Crystal record: Sc2Ni2SnSe (R3m)

Sc2Ni2SnSe was built from Sc2Ni2SnTe (R3m; itself made from ScNiBi by substitution) by replacing Te by Se.

Method
Structure relaxed by PBEsol in the program VASP. Relaxed separately: the machine-learned potential PET-OMat-S.

Computing times, on virtual CPUs of a shared server
Method | k-points | One run
PBEsol (VASP) | 10×10×10 | 2.1 min on 2 CPUs
PET-OMat-S | n/a | under 1 s on 1 CPU
One run is the wall time to compute the 6-atom cell from scratch, at fixed geometry with those k-points, plus any analysis of its bands, orbitals and charges, which differs between methods.

The density of states is a broadened average over interpolated bands, and can be 20% or more from the value at the Fermi level itself. The orbitals' densities at the program's own Fermi level add up to more than the PBEsol density of states. Two such values in three are over 10% too low, and some by half. The properties listed below are for a state with no moment on Ni.

Properties
Method | Formation energy (eV/atom) | Volume per atom (Å³) | Bulk modulus (GPa) | Density of states at E_F (states/eV per atom)
PBEsol | −0.839 | 17.48 | n/a | 0.10
PET-OMat-S | −0.789 | 18.24 | 94 | n/a

It has no band gap in PBEsol, and the states at the Fermi level are mainly Sc d and Ni d.

Stability
At 0 K, PET-OMat-S finds no imaginary vibration in a supercell of 24 atoms.

Structure
{"space_group": "R3m (No. 160, hexagonal axes)", "abc_angstrom": [4.209, 4.209, 20.508], "angles": [90, 90, 120], "sites": [["Sc", "3a", 0, 0, 0.7502], ["Sc", "3a", 0, 0, 0.251], ["Ni", "3a", 0, 0, 0.377], ["Ni", "3a", 0, 0, 0.8736], ["Sn", "3a", 0, 0, 0.0009], ["Se", "3a", 0, 0, 0.4973]]}